Crystal record: V4O3F9 (C2)

The starting structure is Materials Project mp-850332.

VASP relaxed the atoms and the lattice in PBE+U, with PBE PAW potentials (O, F, V_pv), a 520 eV cutoff, Gaussian smearing of 0.05 eV, U = 3.25 eV on V d and 5×5×3 k-points along the computed cell's own vectors. r2SCAN was run once at that geometry, with no U, from the same starting spins. The spins are collinear and spin–orbit coupling is left out, so no moment has an orbital part. An atom's moment is the part within a sphere round it, so the atoms' moments needn't add up to the cell's. In a test, such moments on V to Ni lay typically 0.2 to 0.4 μB from measured ordered moments. In a test, a search of spin orders like the one below ended with antiparallel spins for three in four known antiferromagnets, and with parallel ones for seven in eight ferromagnets.

Computing times, on virtual CPUs of a shared server
Method | k-points | Work | Runs | Total CPU time
PBE+U (VASP) | 5×5×3 | 1 cell of 16 atoms, relaxed | 9 | 7.4 h
r2SCAN (VASP) | 5×5×3 | 1 cell of 16 atoms, fixed geometry | 1 | 2.1 h
A total includes any relaxation, mostly from another method's geometry, and further runs for band edges, spin states, other properties or references, whose cells and meshes can differ.

A machine-learned potential finds that the relaxed structure, once disturbed, distorts and gains about 7 meV per atom or more. The PBE+U formation energy is against the pure elements, each relaxed by the same method but with no U on V. It includes the fitted corrections of Wang et al. (2021) that the Materials Project uses: −0.687 eV for each O, −0.462 eV for each F and −1.700 eV for each V. In a test on known compounds, such values lay typically 0.05 eV per atom from measured enthalpies, and over 0.18 in one case of ten. It doesn't show whether the crystal is stable against other compounds.

The crystal is monoclinic, C2 (No. 5), with a = 9.444 Å, b = 5.339 Å, c = 9.245 Å, β = 108.9°. These and the sites are of the conventional cell, and the computed one has 16 atoms.

Element | Site | Position | Spin moment in PBE+U (μB) | Spin moment in r2SCAN (μB)
O | 2b | 0, 0.6797, 1/2 | −0.26 | −0.24
O | 4c | 0.4841, 0.3486, 0.2158 | −0.17 | −0.20
F | 4c | 0.0008, 0.3348, 0.7154 | 0.01 | 0.02
F | 4c | 0.2374, 0.5715, 0.2461 | 0.00 | 0.00
F | 4c | 0.2583, 0.4228, 0.5369 | 0.01 | 0.02
F | 4c | 0.2601, 0.9085, 0.0381 | 0.00 | 0.01
F | 2a | 0, 0.1871, 0 | 0.01 | 0.02
V | 4c | 0.1129, 0.6350, 0.3794 | 1.52 | 1.45
V | 4c | 0.1204, 0.0953, 0.8694 | 1.18 | 1.22

Net spin moment of the 16-atom cell: PBE+U gives 5.00 μB, r2SCAN gives 5.00 μB
Formation energy: PBE+U gives −2.962 eV/atom
Volume: PBE+U gives 13.78 Å³ per atom

In PBE+U the state given has parallel spins, and a gap at the computed k-points. Its spins started with sizes of 3 μB on V. The crystal was first relaxed from a start with parallel spins, and two other patterns of signs were then tried at that geometry. The first state is the one given. The nearest other had antiparallel spins that don't cancel, with a net moment of 3.00 μB for this cell, and lay 12 meV per atom of V above it. An order that wasn't tried may lie lower. The relaxation kept the symmetry of the atoms and their starting spins. Any distortions of under 0.02 Å were then averaged out.